Relaxed structures: In2Ga4NP4As

Biaxial strain was applied to In2Ga4NP4As in the (100) plane. Positive strain is tensile. Indices refer to the conventional cell of the ordered crystal (P1). The atoms and the rest of the lattice relaxed, so that the only stress is the imposed one.

In2Ga4NP4As (P1), relaxed in HSE06:
12
Lattice="-3.3329 4.4507 -4.9696 -0.0534 7.4321 0.002 3.3449 4.4525 -4.9716" pbc="T T T"
As -0.109 15.632 -9.637
Ga -0.07 13.642 -8.293
In 1.053 9.98 -8.039
Ga -1.962 10.78 -6.617
P 1.109 6.448 -6.271
N -0.079 10.342 -6.164
In -0.011 8.401 -5.064
Ga 0.852 11.757 -5.13
P -2.325 7.563 -4.556
P 0.12 4.668 -2.878
P 1.139 8.42 -2.806
Ga 0.004 2.631 -1.634

In2Ga4NP4As (P1), relaxed in r2SCAN+rVV10:
12
Lattice="-3.3202 4.4414 -4.9541 -0.0568 7.4068 -0.0041 3.3276 4.4398 -4.9562" pbc="T T T"
As -0.12 15.579 -9.614
Ga -0.079 13.599 -8.273
In 1.045 9.951 -8.016
Ga -1.964 10.752 -6.6
P 1.103 6.429 -6.256
N -0.087 10.32 -6.145
In -0.013 8.381 -5.052
Ga 0.845 11.73 -5.119
P -2.322 7.541 -4.547
P 0.124 4.65 -2.872
P 1.13 8.388 -2.796
Ga 0.004 2.623 -1.633

In2Ga4NP4As (P1), -1% biaxial strain in the (100) plane, relaxed in HSE06:
12
Lattice="-3.3014 4.4107 -5.0131 -0.0529 7.3578 -0.0046 3.3097 4.4124 -5.0128" pbc="T T T"
As -0.102 15.489 -9.726
Ga -0.075 13.515 -8.371
In 1.042 9.891 -8.098
Ga -1.947 10.678 -6.675
P 1.084 6.389 -6.335
N -0.073 10.245 -6.219
Ga 0.844 11.652 -5.176
In -0.01 8.325 -5.106
P -2.311 7.484 -4.603
P 0.129 4.619 -2.908
P 1.115 8.33 -2.84
Ga 0.004 2.606 -1.647

In2Ga4NP4As (P1), -1% biaxial strain in the (100) plane, relaxed in PBEsol:
12
Lattice="-3.2908 4.3965 -4.9977 -0.0546 7.3297 -0.0073 3.2936 4.3965 -4.9953" pbc="T T T"
As -0.111 15.438 -9.701
Ga -0.086 13.47 -8.347
In 1.042 9.857 -8.071
Ga -1.945 10.635 -6.658
P 1.074 6.367 -6.317
N -0.076 10.212 -6.199
Ga 0.835 11.618 -5.161
In -0.012 8.298 -5.09
P -2.309 7.46 -4.592
P 0.134 4.593 -2.897
P 1.105 8.291 -2.829
Ga 0.001 2.59 -1.64

In2Ga4NP4As (P1), -1% biaxial strain in the (100) plane, relaxed in r2SCAN:
12
Lattice="-3.2992 4.4136 -5.0117 -0.0557 7.3557 -0.0089 3.3044 4.4128 -5.0117" pbc="T T T"
As -0.111 15.479 -9.726
Ga -0.08 13.51 -8.372
In 1.036 9.891 -8.1
Ga -1.954 10.684 -6.675
P 1.085 6.388 -6.339
N -0.081 10.253 -6.217
Ga 0.843 11.657 -5.178
In -0.012 8.325 -5.106
P -2.316 7.484 -4.608
P 0.132 4.619 -2.909
P 1.112 8.329 -2.837
Ga 0.005 2.609 -1.651

In2Ga4NP4As (P1), -1% biaxial strain in the (100) plane, relaxed in r2SCAN+rVV10:
12
Lattice="-3.2888 4.402 -4.9994 -0.0563 7.3328 -0.0115 3.2926 4.4004 -4.999" pbc="T T T"
As -0.113 15.437 -9.707
Ga -0.083 13.473 -8.354
In 1.034 9.863 -8.079
Ga -1.949 10.651 -6.66
P 1.078 6.371 -6.322
N -0.081 10.224 -6.203
Ga 0.837 11.626 -5.167
In -0.012 8.306 -5.096
P -2.308 7.462 -4.597
P 0.133 4.602 -2.902
P 1.106 8.299 -2.831
Ga 0.004 2.598 -1.647

In2Ga4NP4As (P1), -0.5% biaxial strain in the (100) plane, relaxed in HSE06:
12
Lattice="-3.3172 4.4308 -4.9912 -0.0531 7.395 -0.0013 3.3273 4.4325 -4.9921" pbc="T T T"
As -0.105 15.561 -9.682
Ga -0.073 13.578 -8.332
In 1.048 9.935 -8.068
Ga -1.955 10.729 -6.646
P 1.097 6.419 -6.303
N -0.076 10.293 -6.191
Ga 0.848 11.704 -5.153
In -0.011 8.363 -5.085
P -2.318 7.523 -4.58
P 0.124 4.643 -2.893
P 1.127 8.375 -2.823
Ga 0.004 2.618 -1.64

In2Ga4NP4As (P1), -0.5% biaxial strain in the (100) plane, relaxed in PBEsol:
12
Lattice="-3.3066 4.4162 -4.9747 -0.0548 7.3667 -0.0037 3.3112 4.4162 -4.9734" pbc="T T T"
As -0.114 15.508 -9.654
Ga -0.084 13.533 -8.305
In 1.047 9.901 -8.039
Ga -1.953 10.686 -6.627
P 1.086 6.396 -6.283
N -0.079 10.26 -6.17
In -0.013 8.335 -5.068
Ga 0.839 11.67 -5.136
P -2.315 7.499 -4.566
P 0.129 4.618 -2.881
P 1.117 8.336 -2.81
Ga 0.002 2.602 -1.634

In2Ga4NP4As (P1), -0.5% biaxial strain in the (100) plane, relaxed in r2SCAN:
12
Lattice="-3.315 4.4336 -4.9899 -0.056 7.3929 -0.0055 3.3219 4.4327 -4.9909" pbc="T T T"
As -0.114 15.551 -9.681
Ga -0.078 13.573 -8.332
In 1.042 9.935 -8.07
Ga -1.962 10.735 -6.645
P 1.098 6.417 -6.307
N -0.084 10.302 -6.189
Ga 0.847 11.71 -5.154
In -0.013 8.364 -5.085
P -2.323 7.524 -4.584
P 0.128 4.643 -2.894
P 1.124 8.374 -2.819
Ga 0.005 2.622 -1.645

In2Ga4NP4As (P1), -0.5% biaxial strain in the (100) plane, relaxed in r2SCAN+rVV10:
12
Lattice="-3.3045 4.4217 -4.9767 -0.0566 7.3698 -0.0079 3.3101 4.4201 -4.9775" pbc="T T T"
As -0.117 15.508 -9.66
Ga -0.081 13.536 -8.313
In 1.04 9.907 -8.048
Ga -1.957 10.701 -6.63
P 1.091 6.4 -6.289
N -0.084 10.272 -6.174
In -0.013 8.343 -5.074
Ga 0.841 11.678 -5.143
P -2.315 7.502 -4.572
P 0.128 4.626 -2.887
P 1.118 8.344 -2.813
Ga 0.004 2.611 -1.64

In2Ga4NP4As (P1), +0.5% biaxial strain in the (100) plane, relaxed in HSE06:
12
Lattice="-3.3487 4.4708 -4.9481 -0.0537 7.4693 0.0055 3.3625 4.4725 -4.9514" pbc="T T T"
As -0.112 15.704 -9.593
Ga -0.068 13.705 -8.255
In 1.059 10.025 -8.009
Ga -1.97 10.832 -6.588
P 1.121 6.477 -6.241
N -0.082 10.391 -6.136
Ga 0.855 11.81 -5.107
In -0.012 8.439 -5.043
P -2.332 7.602 -4.532
P 0.116 4.692 -2.864
P 1.151 8.465 -2.79
Ga 0.004 2.644 -1.628

In2Ga4NP4As (P1), +0.5% biaxial strain in the (100) plane, relaxed in PBEsol:
12
Lattice="-3.3379 4.4556 -4.929 -0.0554 7.4408 0.0038 3.3463 4.4556 -4.9302" pbc="T T T"
As -0.121 15.649 -9.561
Ga -0.078 13.658 -8.223
In 1.057 9.989 -7.977
Ga -1.969 10.787 -6.566
P 1.112 6.453 -6.216
N -0.086 10.356 -6.111
Ga 0.846 11.774 -5.087
In -0.013 8.411 -5.023
P -2.329 7.578 -4.516
P 0.12 4.666 -2.85
P 1.142 8.426 -2.774
Ga 0.002 2.628 -1.62

In2Ga4NP4As (P1), +0.5% biaxial strain in the (100) plane, relaxed in r2SCAN:
12
Lattice="-3.3467 4.4733 -4.9465 -0.0565 7.4672 0.0017 3.3569 4.4724 -4.9498" pbc="T T T"
As -0.121 15.694 -9.592
Ga -0.074 13.7 -8.254
In 1.053 10.024 -8.01
Ga -1.978 10.837 -6.587
P 1.122 6.476 -6.244
N -0.09 10.399 -6.133
Ga 0.855 11.815 -5.108
In -0.014 8.44 -5.042
P -2.338 7.603 -4.536
P 0.12 4.691 -2.865
P 1.148 8.463 -2.785
Ga 0.005 2.647 -1.632

In2Ga4NP4As (P1), +0.5% biaxial strain in the (100) plane, relaxed in r2SCAN+rVV10:
12
Lattice="-3.3359 4.461 -4.9317 -0.0571 7.4438 -0.0003 3.3452 4.4594 -4.935" pbc="T T T"
As -0.123 15.65 -9.568
Ga -0.076 13.662 -8.232
In 1.051 9.995 -7.985
Ga -1.972 10.802 -6.57
P 1.116 6.458 -6.224
N -0.09 10.368 -6.116
Ga 0.849 11.782 -5.095
In -0.013 8.419 -5.03
P -2.329 7.58 -4.522
P 0.12 4.674 -2.856
P 1.142 8.433 -2.778
Ga 0.004 2.636 -1.626

In2Ga4NP4As (P1), +1% biaxial strain in the (100) plane, relaxed in HSE06:
12
Lattice="-3.3645 4.4908 -4.9268 -0.0539 7.5065 0.0089 3.3801 4.4925 -4.9313" pbc="T T T"
As -0.115 15.776 -9.55
Ga -0.066 13.769 -8.217
In 1.064 10.07 -7.979
Ga -1.978 10.883 -6.559
P 1.133 6.507 -6.21
N -0.085 10.44 -6.109
Ga 0.859 11.863 -5.084
In -0.012 8.477 -5.022
P -2.339 7.641 -4.509
P 0.112 4.716 -2.849
P 1.163 8.509 -2.773
Ga 0.005 2.657 -1.622

In2Ga4NP4As (P1), +1% biaxial strain in the (100) plane, relaxed in PBEsol:
12
Lattice="-3.3536 4.4752 -4.9063 -0.0557 7.4778 0.0077 3.3639 4.4752 -4.9088" pbc="T T T"
As -0.125 15.72 -9.515
Ga -0.076 13.721 -8.182
In 1.062 10.033 -7.945
Ga -1.977 10.838 -6.535
P 1.124 6.482 -6.183
N -0.089 10.404 -6.082
Ga 0.85 11.826 -5.063
In -0.013 8.449 -5
P -2.335 7.617 -4.491
P 0.116 4.69 -2.834
P 1.154 8.47 -2.756
Ga 0.002 2.641 -1.614

In2Ga4NP4As (P1), +1% biaxial strain in the (100) plane, relaxed in r2SCAN:
12
Lattice="-3.3625 4.4931 -4.925 -0.0568 7.5043 0.0054 3.3744 4.4922 -4.9295" pbc="T T T"
As -0.124 15.766 -9.548
Ga -0.071 13.763 -8.216
In 1.058 10.068 -7.98
Ga -1.986 10.888 -6.558
P 1.134 6.505 -6.213
N -0.093 10.447 -6.106
Ga 0.858 11.867 -5.085
In -0.014 8.478 -5.021
P -2.345 7.642 -4.512
P 0.116 4.715 -2.85
P 1.16 8.507 -2.768
Ga 0.005 2.66 -1.626

In2Ga4NP4As (P1), +1% biaxial strain in the (100) plane, relaxed in r2SCAN+rVV10:
12
Lattice="-3.3516 4.4806 -4.9094 -0.0574 7.4809 0.0035 3.3628 4.479 -4.914" pbc="T T T"
As -0.126 15.721 -9.522
Ga -0.074 13.725 -8.192
In 1.056 10.039 -7.954
Ga -1.98 10.853 -6.539
P 1.128 6.487 -6.191
N -0.094 10.416 -6.088
Ga 0.853 11.834 -5.071
In -0.014 8.456 -5.008
P -2.336 7.619 -4.497
P 0.116 4.697 -2.841
P 1.154 8.477 -2.76
Ga 0.004 2.648 -1.62

In2Ga4NP4As (P1), +1% biaxial strain in the (100) plane, other dimensions held, relaxed in HSE06:
12
Lattice="-3.3663 4.4953 -4.9697 -0.0539 7.5065 0.002 3.3783 4.4971 -4.9718" pbc="T T T"
As -0.114 15.783 -9.634
Ga -0.068 13.775 -8.292
In 1.06 10.079 -8.046
Ga -1.98 10.891 -6.617
P 1.127 6.512 -6.268
N -0.085 10.446 -6.165
In -0.013 8.482 -5.066
Ga 0.859 11.868 -5.131
P -2.344 7.642 -4.554
P 0.114 4.719 -2.876
P 1.158 8.511 -2.805
Ga 0.004 2.66 -1.636

In2Ga4NP4As (P1), +1% biaxial strain in the (100) plane, other dimensions held, relaxed in PBEsol:
12
Lattice="-3.3555 4.4803 -4.9517 -0.0557 7.4778 0.0001 3.362 4.4803 -4.9517" pbc="T T T"
As -0.124 15.728 -9.604
Ga -0.078 13.728 -8.262
In 1.058 10.043 -8.016
Ga -1.979 10.847 -6.597
P 1.118 6.487 -6.245
N -0.089 10.411 -6.141
Ga 0.85 11.832 -5.113
In -0.015 8.454 -5.048
P -2.341 7.618 -4.539
P 0.118 4.694 -2.863
P 1.149 8.472 -2.79
Ga 0.002 2.645 -1.63

In2Ga4NP4As (P1), +1% biaxial strain in the (100) plane, other dimensions held, relaxed in r2SCAN:
12
Lattice="-3.3642 4.4979 -4.9682 -0.0568 7.5043 -0.0019 3.3728 4.4971 -4.9704" pbc="T T T"
As -0.123 15.774 -9.634
Ga -0.074 13.77 -8.292
In 1.054 10.079 -8.048
Ga -1.988 10.896 -6.616
P 1.128 6.51 -6.271
N -0.093 10.453 -6.162
In -0.016 8.483 -5.066
Ga 0.858 11.873 -5.133
P -2.35 7.643 -4.558
P 0.118 4.718 -2.878
P 1.155 8.509 -2.801
Ga 0.005 2.663 -1.64

In2Ga4NP4As (P1), +1% biaxial strain in the (100) plane, other dimensions held, relaxed in r2SCAN+rVV10:
12
Lattice="-3.3534 4.4857 -4.9541 -0.0574 7.4809 -0.0042 3.361 4.4842 -4.9562" pbc="T T T"
As -0.126 15.73 -9.611
Ga -0.077 13.732 -8.271
In 1.052 10.05 -8.024
Ga -1.982 10.862 -6.6
P 1.122 6.492 -6.252
N -0.093 10.423 -6.146
In -0.015 8.462 -5.054
Ga 0.853 11.84 -5.121
P -2.341 7.62 -4.545
P 0.118 4.7 -2.869
P 1.149 8.479 -2.794
Ga 0.004 2.652 -1.635
